Monoclinic Co2Hf3Si4 from first principles

The starting structure is a calculated one from the Alexandria database (agm003338300).

Our DFT code relaxed the cell in r2SCAN, with our DFT code's soft PAW datasets, plane waves to 500 eV, Gaussian smearing of 0.1 eV. A copy was also relaxed with the hybrid HSE06 (our DFT code) and PBEsol (our DFT code).

Computing times, on virtual CPUs of a shared AMD EPYC server
Method | k-points | One run
r2SCAN (our DFT code) | 10×10×5 | 1.9 min on 2 CPUs
r2SCAN (VASP) | 10×10×5 | not given
PBEsol (our DFT code) | 10×10×5 | 1.7 min on 1 CPU
r2SCAN (our DFT code, second run) | 10×10×5 | 2.3 min on 1 CPU
rMS-RPBEl (VASP) | 10×10×5 | not given
HSE06 (our DFT code) | 10×10×5 | 82 s on 12 CPUs
One run is the wall time to compute the 9-atom cell from scratch, at fixed geometry with those k-points, plus any analysis of its bands, orbitals and charges, which differs between methods.

The properties listed below are for a state with no moment on Co. HSE06 tends to make a metal's bands too wide and its moments too large, so a GGA is often nearer to measurement. The density of states is a broadened average over interpolated bands, and can be 20% or more from the value at the Fermi level itself.

Formation energy (eV/atom): r2SCAN gives −0.730, HSE06 gives −0.669, PBEsol gives −0.834
Volume per atom (Å³): r2SCAN gives 14.81, HSE06 gives 14.78, PBEsol gives 14.65
Density of states within 0.4 eV of E_F (states/eV per atom): r2SCAN gives 0.52, HSE06 gives 0.38, PBEsol gives 0.57

It has no band gap in r2SCAN, and the states at the Fermi level are mainly Co d and Hf d. It has none in HSE06 either.

At 0 K, the machine-learned potential PET-OMat-S finds no imaginary vibration in a supercell of 72 atoms.

The crystal is monoclinic (C2/m). Its primitive cell in JSON:
{"lattice_angstrom": [[4.9092, -1.9266, 0.0059], [4.9092, 1.9266, 0.0059], [-2.3469, 0.0, 7.0447]], "species": ["Si", "Si", "Si", "Si", "Co", "Co", "Hf", "Hf", "Hf"], "fractional": [[0.0873, 0.0873, 0.4035], [0.9127, 0.9127, 0.5965], [0.2849, 0.2849, 0.9245], [0.7151, 0.7151, 0.0755], [0.3109, 0.3109, 0.6354], [0.6891, 0.6891, 0.3646], [0.0, 0.0, 0.0], [0.376, 0.376, 0.3062], [0.624, 0.624, 0.6938]]}